Relaxed structures: RuAs2

In RuAs2, one Ru atom in 8 was replaced by Mn, Rh or Ir. All runs used one cell of 24 atoms, in which the atoms and the lattice relaxed.

Mn substituting for Ru in RuAs2 (Pnnm), 1 in 8, spin-polarized, relaxed in PBE (GPAW):
{"group": "C2/m", "cell": {"a": 10.963, "b": 11.966, "c": 8.3, "beta": 131.27}, "sites": [["As", "4i", 0.2326, 0.5, 0.1349], ["As", "4i", 0.2329, 0, 0.1363], ["As", "8j", 0.0956, 0.3789, 0.366], ["As", "8j", 0.0981, 0.1255, 0.3662], ["As", "8j", 0.2319, 0.2502, 0.1348], ["Mn", "2d", 0, 0.5, 0.5], ["Ru", "2c", 0, 0, 0.5], ["Ru", "4g", 0, 0.1247, 0], ["Ru", "4g", 0, 0.3756, 0], ["Ru", "4h", 0, 0.2508, 0.5]]}

Rh substituting for Ru in RuAs2 (Pnnm), 1 in 8, relaxed in PBE (GPAW):
{"group": "C2/m", "cell": {"a": 10.977, "b": 12.086, "c": 8.304, "beta": 131.32}, "sites": [["As", "4i", 0.0957, 0, 0.8641], ["As", "4i", 0.0993, 0.5, 0.8696], ["As", "8j", 0.097, 0.2495, 0.865], ["As", "8j", 0.2321, 0.1238, 0.6348], ["As", "8j", 0.2321, 0.3739, 0.6348], ["Rh", "2d", 0, 0.5, 0.5], ["Ru", "2c", 0, 0, 0.5], ["Ru", "4g", 0, 0.124, 0], ["Ru", "4g", 0, 0.376, 0], ["Ru", "4h", 0, 0.2469, 0.5]]}

Ir substituting for Ru in RuAs2 (Pnnm), 1 in 8, spin-polarized, relaxed in PBE (GPAW):
{"group": "C2/m", "cell": {"a": 10.977, "b": 12.095, "c": 8.302, "beta": 131.33}, "sites": [["As", "4i", 0.0961, 0, 0.8647], ["As", "4i", 0.0992, 0.5, 0.8694], ["As", "8j", 0.0972, 0.2497, 0.8654], ["As", "8j", 0.2319, 0.124, 0.6353], ["As", "8j", 0.2328, 0.3732, 0.6348], ["Ir", "2d", 0, 0.5, 0.5], ["Ru", "2c", 0, 0, 0.5], ["Ru", "4g", 0, 0.1242, 0], ["Ru", "4g", 0, 0.3759, 0], ["Ru", "4h", 0, 0.2487, 0.5]]}
